Crystal record: SnPtS4 (P2/c)

SnPtS4 was derived from SnPtSe4 (Imma) by replacing Se by S, then rearranging the Sn and Pt atoms into a pattern of space group P2/c.

Method
The geometry is from HSE06 (VASP, 450 eV cutoff) under symmetry constraints. Values from r2SCAN (VASP) and the machine-learned potential PET-OMat-S follow a separate relaxation.

Computing times, on virtual CPUs of a shared Intel Xeon server
Method | k-points | One run
HSE06 (VASP) | 2×2×2 | 18 min on 16 CPUs
r2SCAN (VASP) | 3×3×2 | 6.8 min on 2 CPUs
LAK (VASP) | 3×3×2 | 10 min on 1 CPU
MVS (VASP) | 3×3×2 | 7.7 min on 2 CPUs
PBE0 (VASP) | 2×2×1 | 3 min on 12 CPUs
PET-OMat-S | n/a | under 1 s on 1 CPU
One run is the wall time to compute the 24-atom cell from scratch, at fixed geometry with those k-points, plus any analysis of its bands, orbitals and charges, which differs between methods. Semilocal runs correct the energies, forces and stresses of HSE06 (VASP) for a coarse k-mesh, and a single run's time leaves them out.

Spin-orbit coupling is left out of the properties listed below, though the crystal holds Pt. The formation energy's elemental references include the S8 molecule. The HSE06 k-mesh is coarse, which can put its gap about 0.05 eV off.

Structure
data_SnPtS4
_symmetry_space_group_name_H-M 'P2/c'
_symmetry_Int_Tables_number 13
_cell_length_a 7.195
_cell_length_b 7.201
_cell_length_c 12.337
_cell_angle_alpha 90
_cell_angle_beta 124.29
_cell_angle_gamma 90
loop_
_atom_site_label
_atom_site_fract_x
_atom_site_fract_y
_atom_site_fract_z
S1 0.2348 0.2318 0.9993
S2 0.215 0.234 0.4829
S3 0.2178 0.0106 0.2334
S4 0.2364 0.4779 0.2523
Sn1 0.5 0.2442 0.25
Pt1 0 0.2434 0.25
Sn2 0 0.5 0
Pt2 0 0 0

Properties
Property | HSE06 | r2SCAN | PET-OMat-S
Band gap (eV) | 1.91 | 1.18 | n/a
Formation energy (eV/atom) | −0.450 | −0.504 | −0.405
Volume per atom (Å³) | 22.00 | 22.17 | 22.87
Bulk modulus (GPa) | n/a | n/a | 43
Harmonic-mean electron mass (m_e) | n/a | 0.457 | n/a

In HSE06 the gap is direct in this ordered cell; the valence edge is mainly S p; the conduction edge is mainly Pt d and S p. PBE0 typically makes a semiconductor's gap 0.5 eV too wide. The hybrid PBE0 in the program VASP disagrees on the band gap, giving 2.66 eV.

Stability
At 0 K, PET-OMat-S finds no imaginary vibration at the zone centre.